Crystal record: Rh4As4Te3S (Cm)

Rh4As4Te3S was built from RhAsS (Pmn21) by replacing 75% of the S by Se in an ordered pattern, then replacing Se by Te.

r2SCAN: meta-GGA DFT (our DFT code), gave the structure
HSE06: hybrid DFT (our DFT code), relaxed for itself
PBEsol: plane-wave DFT (our DFT code), relaxed for itself

Computing times, on virtual CPUs of a shared AMD EPYC server
Method | k-points | One run
r2SCAN (our DFT code) | 6×6×6 | 2 min on 2 CPUs
PBEsol (our DFT code) | 6×6×6 | 2.2 min on 1 CPU
r2SCAN+D3(BJ)-ATM (our DFT code) | 6×6×6 | 2.4 min on 4 CPUs
TASK (VASP) | 6×6×6 | not given
HSE06 (our DFT code) | 6×6×6 | 2.1 min on 12 CPUs
HISS (our DFT code) | 6×6×6 | 2 min on 12 CPUs
One run is the wall time to compute the 12-atom cell from scratch, at fixed geometry with those k-points, plus any analysis of its bands, orbitals and charges, which differs between methods.

The formation energy's elemental references include the S8 molecule. HSE06 tends to make a metal's bands too wide and its moments too large, so a GGA is often nearer to measurement. The density of states is a broadened average over interpolated bands, and can be 20% or more from the value at the Fermi level itself.

data_Rh4As4Te3S
_symmetry_space_group_name_H-M 'Cm'
_symmetry_Int_Tables_number 8
_cell_length_a 10.033
_cell_length_b 7.693
_cell_length_c 7.86
_cell_angle_alpha 90
_cell_angle_beta 128.78
_cell_angle_gamma 90
loop_
_atom_site_label
_atom_site_fract_x
_atom_site_fract_y
_atom_site_fract_z
Te1 0.0865 0.2491 0.6248
Te2 0.2869 0 0.1255
S1 0.7816 0 0.1207
As1 0.1674 0.249 0.3672
As2 0.4685 0 0.8909
As3 0.948 0 0.8618
Rh1 0.3859 0.2545 0.0075
Rh2 0.3709 0 0.512
Rh3 0.8636 0 0.4881

Property | Method and value
Formation energy (eV/atom) | r2SCAN gives −0.544, HSE06 gives −0.688, PBEsol gives −0.499
Volume per atom (Å³) | r2SCAN gives 19.71, HSE06 gives 19.32, PBEsol gives 19.24
Bulk modulus (GPa) | PBEsol gives 134
Density of states within 0.4 eV of E_F (states/eV per atom) | r2SCAN gives 0.12, HSE06 gives 0.04, PBEsol gives 0.16
Shear modulus (GPa) | PBEsol gives 68

It has no band gap in r2SCAN. It has none in HSE06 either.

At 0 K, r2SCAN finds no imaginary vibration at the zone centre.